Relaxed structures: PbSb2O6

Hydrostatic pressure was applied to PbSb2O6. The atoms and the lattice relaxed at each pressure.

PbSb2O6 (P-31m), relaxed in MS2 (VASP):
{"group": "P-31m", "cell": {"a": 5.318, "c": 5.347}, "sites": [["O", "6k", 0, 0.3775, 0.2927], ["Pb", "1a", 0, 0, 0], ["Sb", "2d", "1/3", "2/3", 0.5]]}

PbSb2O6 (P-31m), relaxed in WC (SIESTA):
{"group": "P-31m", "cell": {"a": 5.411, "c": 5.363}, "sites": [["O", "6k", 0, 0.3807, 0.2862], ["Pb", "1a", 0, 0, 0], ["Sb", "2d", "1/3", "2/3", 0.5]]}

PbSb2O6 (P-31m), at 2.5 GPa, relaxed in r2SCAN (VASP):
{"group": "P-31m", "cell": {"a": 5.3, "c": 5.307}, "sites": [["O", "6k", 0, 0.3796, 0.292], ["Pb", "1a", 0, 0, 0], ["Sb", "2d", "1/3", "2/3", 0.5]]}

PbSb2O6 (P-31m), at 2.5 GPa, relaxed in PBEsol (GPAW):
{"group": "P-31m", "cell": {"a": 5.297, "c": 5.264}, "sites": [["O", "6k", 0, 0.3793, 0.2892], ["Pb", "1a", 0, 0, 0], ["Sb", "2d", "1/3", "2/3", 0.5]]}

PbSb2O6 (P-31m), at 2.5 GPa, relaxed in MS2 (VASP):
{"group": "P-31m", "cell": {"a": 5.3, "c": 5.252}, "sites": [["O", "6k", 0, 0.378, 0.2891], ["Pb", "1a", 0, 0, 0], ["Sb", "2d", "1/3", "2/3", 0.5]]}

PbSb2O6 (P-31m), at 2.5 GPa, relaxed in WC (SIESTA):
{"group": "P-31m", "cell": {"a": 5.393, "c": 5.25}, "sites": [["O", "6k", 0, 0.3817, 0.2818], ["Pb", "1a", 0, 0, 0], ["Sb", "2d", "1/3", "2/3", 0.5]]}

PbSb2O6 (P-31m), at 5 GPa, relaxed in r2SCAN (VASP):
{"group": "P-31m", "cell": {"a": 5.286, "c": 5.217}, "sites": [["O", "6k", 0, 0.3802, 0.2886], ["Pb", "1a", 0, 0, 0], ["Sb", "2d", "1/3", "2/3", 0.5]]}

PbSb2O6 (P-31m), at 5 GPa, relaxed in PBEsol (GPAW):
{"group": "P-31m", "cell": {"a": 5.281, "c": 5.172}, "sites": [["O", "6k", 0, 0.3801, 0.2856], ["Pb", "1a", 0, 0, 0], ["Sb", "2d", "1/3", "2/3", 0.5]]}

PbSb2O6 (P-31m), at 5 GPa, relaxed in MS2 (VASP):
{"group": "P-31m", "cell": {"a": 5.285, "c": 5.165}, "sites": [["O", "6k", 0, 0.3787, 0.2858], ["Pb", "1a", 0, 0, 0], ["Sb", "2d", "1/3", "2/3", 0.5]]}

PbSb2O6 (P-31m), at 5 GPa, relaxed in WC (SIESTA):
{"group": "P-31m", "cell": {"a": 5.378, "c": 5.144}, "sites": [["O", "6k", 0, 0.3828, 0.2775], ["Pb", "1a", 0, 0, 0], ["Sb", "2d", "1/3", "2/3", 0.5]]}

PbSb2O6 (P-31m), at 7.5 GPa, relaxed in r2SCAN (VASP):
{"group": "P-31m", "cell": {"a": 5.274, "c": 5.133}, "sites": [["O", "6k", 0, 0.3811, 0.2853], ["Pb", "1a", 0, 0, 0], ["Sb", "2d", "1/3", "2/3", 0.5]]}

PbSb2O6 (P-31m), at 7.5 GPa, relaxed in PBEsol (GPAW):
{"group": "P-31m", "cell": {"a": 5.268, "c": 5.086}, "sites": [["O", "6k", 0, 0.381, 0.2821], ["Pb", "1a", 0, 0, 0], ["Sb", "2d", "1/3", "2/3", 0.5]]}

PbSb2O6 (P-31m), at 7.5 GPa, relaxed in MS2 (VASP):
{"group": "P-31m", "cell": {"a": 5.274, "c": 5.082}, "sites": [["O", "6k", 0, 0.3797, 0.2824], ["Pb", "1a", 0, 0, 0], ["Sb", "2d", "1/3", "2/3", 0.5]]}

PbSb2O6 (P-31m), at 7.5 GPa, relaxed in WC (SIESTA):
{"group": "P-31m", "cell": {"a": 5.367, "c": 5.044}, "sites": [["O", "6k", 0, 0.3841, 0.2733], ["Pb", "1a", 0, 0, 0], ["Sb", "2d", "1/3", "2/3", 0.5]]}
